Relaxed structures: LiSc2NbN4

In LiSc2NbN4, a fraction x of the Li atoms was replaced by Na. Every composition used one cell of 24 atoms with 3 of these sites, and the atoms and the lattice relaxed.

LiSc2NbN4 (Fmm2), relaxed in HSE06:
{"group": "Fmm2", "cell": {"a": 6.196, "b": 9.024, "c": 6.204}, "sites": [["Li", "4a", 0, 0, 0], ["N", "8c", 0, 0.2274, 0.502], ["N", "8d", 0.2402, 0, 0.2628], ["Nb", "4a", 0, 0, 0.4657], ["Sc", "8b", 0.25, 0.25, 0.2483]]}

LiSc2NbN4 (Fmm2), relaxed in PBEsol:
{"group": "Fmm2", "cell": {"a": 6.168, "b": 8.973, "c": 6.167}, "sites": [["Li", "4a", 0, 0, 0.9994], ["N", "8c", 0, 0.2297, 0.4989], ["N", "8d", 0.2429, 0, 0.7392], ["Nb", "4a", 0, 0, 0.529], ["Sc", "8b", 0.25, 0.25, 0.2517]]}

LiSc2NbN4 (Fmm2), relaxed in r2SCAN+D3(BJ):
{"group": "Fmm2", "cell": {"a": 6.186, "b": 9.0, "c": 6.189}, "sites": [["Li", "4a", 0, 0, 0.9996], ["N", "8c", 0, 0.2291, 0.5016], ["N", "8d", 0.242, 0, 0.2619], ["Nb", "4a", 0, 0, 0.4687], ["Sc", "8b", 0.25, 0.25, 0.2482]]}

NaLi2Sc6Nb3N12 (Fmm2), relaxed in PBEsol:
{"group": "Fmm2", "cell": {"a": 6.217, "b": 8.993, "c": 18.658}, "sites": [["Li", "4a", 0, 0, 0.3335], ["Li", "4a", 0, 0, 0.6663], ["N", "8c", 0, 0.2279, 0.4994], ["N", "8c", 0, 0.2287, 0.1662], ["N", "8c", 0, 0.2299, 0.832], ["N", "8d", 0.2341, 0, 0.5825], ["N", "8d", 0.2423, 0, 0.2462], ["N", "8d", 0.2444, 0, 0.9096], ["Na", "4a", 0, 0, 0.0016], ["Nb", "4a", 0, 0, 0.1783], ["Nb", "4a", 0, 0, 0.5117], ["Nb", "4a", 0, 0, 0.8417], ["Sc", "8b", 0.25, 0.25, 0.0849], ["Sc", "8b", 0.25, 0.25, 0.2507], ["Sc", "8b", 0.25, 0.25, 0.4162]]}

NaLi2Sc6Nb3N12 (Fmm2), relaxed in r2SCAN:
{"group": "Fmm2", "cell": {"a": 6.266, "b": 9.054, "c": 18.828}, "sites": [["Li", "4a", 0, 0, 0.3339], ["Li", "4a", 0, 0, 0.6665], ["N", "8c", 0, 0.2268, 0.4991], ["N", "8c", 0, 0.2275, 0.1659], ["N", "8c", 0, 0.2288, 0.8317], ["N", "8d", 0.2325, 0, 0.582], ["N", "8d", 0.2404, 0, 0.2457], ["N", "8d", 0.2421, 0, 0.9091], ["Na", "4a", 0, 0, 0.0017], ["Nb", "4a", 0, 0, 0.1794], ["Nb", "4a", 0, 0, 0.513], ["Nb", "4a", 0, 0, 0.8428], ["Sc", "8b", 0.25, 0.25, 0.0849], ["Sc", "8b", 0.25, 0.25, 0.2507], ["Sc", "8b", 0.25, 0.25, 0.4162]]}

NaLi2Sc6Nb3N12 (Fmm2), relaxed in r2SCAN+D3(BJ):
{"group": "Fmm2", "cell": {"a": 6.234, "b": 9.014, "c": 18.723}, "sites": [["Li", "4a", 0, 0, 0.3338], ["Li", "4a", 0, 0, 0.6665], ["N", "8c", 0, 0.2275, 0.4992], ["N", "8c", 0, 0.2281, 0.1661], ["N", "8c", 0, 0.2294, 0.8319], ["N", "8d", 0.2334, 0, 0.5822], ["N", "8d", 0.2414, 0, 0.2459], ["N", "8d", 0.2433, 0, 0.9093], ["Na", "4a", 0, 0, 0.0016], ["Nb", "4a", 0, 0, 0.1789], ["Nb", "4a", 0, 0, 0.5124], ["Nb", "4a", 0, 0, 0.8423], ["Sc", "8b", 0.25, 0.25, 0.0849], ["Sc", "8b", 0.25, 0.25, 0.2507], ["Sc", "8b", 0.25, 0.25, 0.4162]]}

Na2LiSc6Nb3N12 (Fmm2), relaxed in PBEsol:
{"group": "Fmm2", "cell": {"a": 6.272, "b": 9.004, "c": 18.83}, "sites": [["Li", "4a", 0, 0, 0.3332], ["N", "8c", 0, 0.227, 0.1658], ["N", "8c", 0, 0.2282, 0.4982], ["N", "8c", 0, 0.2289, 0.8317], ["N", "8d", 0.2332, 0, 0.249], ["N", "8d", 0.2352, 0, 0.579], ["N", "8d", 0.2432, 0, 0.9095], ["Na", "4a", 0, 0, 0.0009], ["Na", "4a", 0, 0, 0.6699], ["Nb", "4a", 0, 0, 0.18], ["Nb", "4a", 0, 0, 0.5103], ["Nb", "4a", 0, 0, 0.8435], ["Sc", "8b", 0.25, 0.25, 0.0839], ["Sc", "8b", 0.25, 0.25, 0.2517], ["Sc", "8b", 0.25, 0.25, 0.4164]]}

Na2LiSc6Nb3N12 (Fmm2), relaxed in r2SCAN:
{"group": "Fmm2", "cell": {"a": 6.323, "b": 9.056, "c": 19.005}, "sites": [["Li", "4a", 0, 0, 0.3335], ["N", "8c", 0, 0.226, 0.1656], ["N", "8c", 0, 0.2273, 0.4979], ["N", "8c", 0, 0.228, 0.8315], ["N", "8d", 0.2317, 0, 0.2485], ["N", "8d", 0.2333, 0, 0.5785], ["N", "8d", 0.241, 0, 0.9091], ["Na", "4a", 0, 0, 0.0011], ["Na", "4a", 0, 0, 0.67], ["Nb", "4a", 0, 0, 0.1812], ["Nb", "4a", 0, 0, 0.5115], ["Nb", "4a", 0, 0, 0.8445], ["Sc", "8b", 0.25, 0.25, 0.084], ["Sc", "8b", 0.25, 0.25, 0.2518], ["Sc", "8b", 0.25, 0.25, 0.4164]]}

Na2LiSc6Nb3N12 (Fmm2), relaxed in r2SCAN+D3(BJ):
{"group": "Fmm2", "cell": {"a": 6.289, "b": 9.02, "c": 18.893}, "sites": [["Li", "4a", 0, 0, 0.3334], ["N", "8c", 0, 0.2266, 0.1657], ["N", "8c", 0, 0.2279, 0.4981], ["N", "8c", 0, 0.2285, 0.8316], ["N", "8d", 0.2326, 0, 0.2487], ["N", "8d", 0.2344, 0, 0.5787], ["N", "8d", 0.2422, 0, 0.9093], ["Na", "4a", 0, 0, 0.0009], ["Na", "4a", 0, 0, 0.6699], ["Nb", "4a", 0, 0, 0.1806], ["Nb", "4a", 0, 0, 0.511], ["Nb", "4a", 0, 0, 0.8441], ["Sc", "8b", 0.25, 0.25, 0.0839], ["Sc", "8b", 0.25, 0.25, 0.2517], ["Sc", "8b", 0.25, 0.25, 0.4164]]}

NaSc2NbN4 (Fmm2), relaxed in HSE06:
{"group": "Fmm2", "cell": {"a": 6.376, "b": 9.03, "c": 6.387}, "sites": [["N", "8c", 0, 0.2255, 0.5077], ["N", "8d", 0.2311, 0, 0.2655], ["Na", "4a", 0, 0, 0.9914], ["Nb", "4a", 0, 0, 0.4596], ["Sc", "8b", 0.25, 0.25, 0.2473]]}

NaSc2NbN4 (Fmm2), relaxed in PBEsol:
{"group": "Fmm2", "cell": {"a": 6.337, "b": 9.004, "c": 6.34}, "sites": [["N", "8c", 0, 0.2273, 0.507], ["N", "8d", 0.2338, 0, 0.2634], ["Na", "4a", 0, 0, 0.9923], ["Nb", "4a", 0, 0, 0.464], ["Sc", "8b", 0.25, 0.25, 0.2473]]}

NaSc2NbN4 (Fmm2), relaxed in r2SCAN:
{"group": "Fmm2", "cell": {"a": 6.389, "b": 9.051, "c": 6.399}, "sites": [["N", "8c", 0, 0.2265, 0.5076], ["N", "8d", 0.232, 0, 0.2649], ["Na", "4a", 0, 0, 0.9919], ["Nb", "4a", 0, 0, 0.4609], ["Sc", "8b", 0.25, 0.25, 0.2471]]}

NaSc2NbN4 (Fmm2), relaxed in r2SCAN+D3(BJ):
{"group": "Fmm2", "cell": {"a": 6.352, "b": 9.018, "c": 6.359}, "sites": [["N", "8c", 0, 0.2271, 0.5069], ["N", "8d", 0.2332, 0, 0.2642], ["Na", "4a", 0, 0, 0.9923], ["Nb", "4a", 0, 0, 0.4625], ["Sc", "8b", 0.25, 0.25, 0.2474]]}
